Relaxed structures: Ga3PBi2

Films of Ga3PBi2 with (100) faces were cut to different thicknesses. Each has the bulk's composition, and bare surfaces. Indices refer to the conventional cell of the ordered crystal (Imm2). The in-plane lattice was held at the bulk's, and all atoms relaxed.

The (100) surface of Ga3PBi2 (Imm2), 4.2 Å film, relaxed in PBEsol:
12
Lattice="12.7742 0 0 0 6.0395 0 0 0 15.1203" pbc="T T F"
Bi 2.176 4.295 6.06
Bi 10.598 4.295 6.06
P 6.387 4.284 6.552
Ga 0 3.113 7.195
Ga 4.402 3.33 7.329
Ga 8.372 3.33 7.329
Ga 1.985 0.31 7.791
Ga 10.789 0.31 7.791
Ga 6.387 0.093 7.926
P 0 1.265 8.569
Bi 4.211 1.276 9.061
Bi 8.563 1.276 9.061

The (100) surface of Ga3PBi2 (Imm2), 6.4 Å film, relaxed in PBEsol:
18
Lattice="12.7742 0 0 0 6.0395 0 0 0 17.2406" pbc="T T F"
Bi 2.113 4.587 6.163
Bi 10.661 4.587 6.163
P 6.387 4.53 6.431
Ga 4.434 3.365 6.939
Ga 8.34 3.365 6.939
Ga 0 3.07 6.994
Bi 4.291 1.235 8.62
Bi 8.483 1.235 8.62
P 0 1.328 8.62
Ga 6.387 5.446 8.62
Ga 1.89 5.846 8.62
Ga 10.884 5.846 8.62
Ga 0 3.07 10.247
Ga 4.434 3.365 10.301
Ga 8.34 3.365 10.301
P 6.387 4.53 10.81
Bi 2.113 4.587 11.078
Bi 10.661 4.587 11.078

The (100) surface of Ga3PBi2 (Imm2), 8.5 Å film, relaxed in PBEsol:
24
Lattice="12.7742 0 0 0 6.0395 0 0 0 19.3609" pbc="T T F"
Bi 2.106 4.548 6.117
Bi 10.668 4.548 6.117
P 6.387 4.581 6.476
Ga 4.441 3.422 7
Ga 8.334 3.422 7
Ga 0 3.145 7.143
Ga 1.928 5.995 8.452
Ga 10.846 5.995 8.452
Ga 6.387 5.609 8.604
Bi 4.293 1.341 8.691
Bi 8.481 1.341 8.691
P 0 1.35 8.689
Bi 2.094 4.36 10.669
P 6.387 4.37 10.672
Bi 10.68 4.36 10.669
Ga 0 2.589 10.757
Ga 4.459 2.976 10.909
Ga 8.315 2.976 10.909
Ga 6.387 0.125 12.218
Ga 1.946 0.402 12.361
Ga 10.828 0.402 12.361
P 0 1.562 12.885
Bi 4.281 1.528 13.244
Bi 8.493 1.528 13.244
